Computed properties of Ba2OsAlSe6 (Fm-3m)

This crystal was modelled from Sr2OsGaO6 (Fm-3m) by replacing Sr by Ba, then replacing Ga by Al, then replacing O by Se.

How was it computed?
We optimised the atoms and lattice with plane-wave r2SCAN in our DFT code, keeping the symmetry. For comparison we relaxed it with PBEsol (our DFT code) and the machine-learned potential MACE-MPA-0.

Computing times, on virtual CPUs of a shared Intel Xeon (Granite Rapids) server
Method | k-points | One run
r2SCAN (our DFT code) | 6×6×6 | 31 s on 1 CPU
r2SCAN (VASP) | 6×6×6 | not given
PBEsol (our DFT code) | 6×6×6 | 23 s on 1 CPU
TPSS (VASP) | 6×6×6 | not given
MACE-MPA-0 | n/a | under 1 s on 1 CPU
One run is the wall time to compute the 10-atom cell from scratch, at fixed geometry with those k-points, plus any analysis of its bands, orbitals and charges, which differs between methods.

A machine-learned potential finds that this structure, once disturbed, distorts and gains at least 134 meV per atom. The density of states is a broadened average over interpolated bands, and can be 20% or more from the value at the Fermi level itself.

Where are the atoms?
The crystal is cubic (Fm-3m). Its primitive cell in POSCAR format:
Ba2OsAlSe6
1.0
0 5.0126 5.0126
5.0126 0 5.0126
5.0126 5.0126 0
Se Al Ba Os
6 1 2 1
Direct
0.7506 0.2494 0.2494
0.2494 0.7506 0.7506
0.2494 0.7506 0.2494
0.7506 0.2494 0.7506
0.2494 0.2494 0.7506
0.7506 0.7506 0.2494
0.5 0.5 0.5
0.25 0.25 0.25
0.75 0.75 0.75
0 0 0

What is known of its stability?
At 0 K, PBEsol finds it unstable, with imaginary vibration at the zone centre (down to 76i cm⁻¹).

What does the calculation predict?
Property | Method and value
Formation energy (eV/atom) | r2SCAN gives −0.942, PBEsol gives −0.804, MACE-MPA-0 gives −0.820
Volume per atom (Å³) | r2SCAN gives 25.19, PBEsol gives 24.50, MACE-MPA-0 gives 25.95
Bulk modulus (GPa) | r2SCAN gives 67, PBEsol gives 67
Density of states at E_F (states/eV per atom) | r2SCAN gives 0.99, PBEsol gives 1.00
Shear modulus (GPa) | r2SCAN gives 24, PBEsol gives 22

It has no band gap in r2SCAN, and the states at the Fermi level are mainly Se p and Os d.